Relaxed structures: MgZnO2

One point defect at a time was put into MgZnO2: Mg vacancy; Mg-on-Zn antisite; F interstitial. The perfect cell has 28 atoms. Its lattice was held, and the atoms relaxed.

A neutral Mg vacancy in MgZnO2 (R-3m), 28-atom cell, spin-polarized, relaxed in LDA (Quantum ESPRESSO):
{"group": "R-3", "cell": {"a": 7.853, "c": 14.421}, "sites": [["Mg", "18f", 0.0503, 0.8072, 0.6677], ["O", "6c", 0, 0, 0.2503], ["O", "18f", 0.0432, 0.808, 0.4132], ["O", "18f", 0.047, 0.7914, 0.9111], ["Zn", "3b", 0, 0, 0.5], ["Zn", "18f", 0.0507, 0.8177, 0.1612]]}

A neutral Mg-on-Zn antisite in MgZnO2 (R-3m), 28-atom cell, relaxed in LDA (Quantum ESPRESSO):
{"group": "R-3", "cell": {"a": 7.853, "c": 14.421}, "sites": [["Mg", "3a", 0, 0, 0], ["Mg", "3b", 0, 0, 0.5], ["Mg", "18f", 0.0463, 0.8079, 0.6676], ["O", "6c", 0, 0, 0.2514], ["O", "18f", 0.0467, 0.8118, 0.4149], ["O", "18f", 0.0483, 0.8098, 0.9189], ["Zn", "18f", 0.0483, 0.8096, 0.1664]]}

A neutral F interstitial in MgZnO2 (R-3m), 28-atom cell, spin-polarized, relaxed in LDA (Quantum ESPRESSO):
29
Lattice="2.968 -3.4272 -4.807 -4.4521 -0.8568 -4.807 1.484 4.284 -4.807" pbc="T T T"
O -0.349 -1.857 -11.814
O 0.148 0.24 -10.811
Mg 0.014 -1.657 -9.818
Mg -1.336 0.896 -9.792
Mg 1.534 0.977 -9.684
F -2.819 1.792 -9.083
O -1.441 -0.781 -8.599
O 1.47 -0.797 -8.552
O 0.001 -3.383 -8.547
O -0.037 1.808 -8.471
O 2.959 1.783 -8.487
Zn -1.405 -2.532 -7.317
Zn 1.466 -2.494 -7.299
Zn -2.831 -0.168 -7.34
Zn -0.012 0.051 -7.291
Zn 2.755 0.198 -7.337
Zn -1.481 2.611 -7.167
Zn 1.435 2.662 -7.242
O -2.912 -1.636 -6.1
O 1.514 0.928 -6.051
O -0.015 -1.619 -6.047
O -1.291 0.86 -5.966
O -0.002 3.482 -6.046
O 2.654 -1.758 -5.879
Mg 2.994 -3.328 -4.919
Mg -1.473 -0.797 -4.858
Mg 1.411 -0.744 -4.855
Mg 0.005 1.767 -4.864
O 0.013 0.068 -3.675
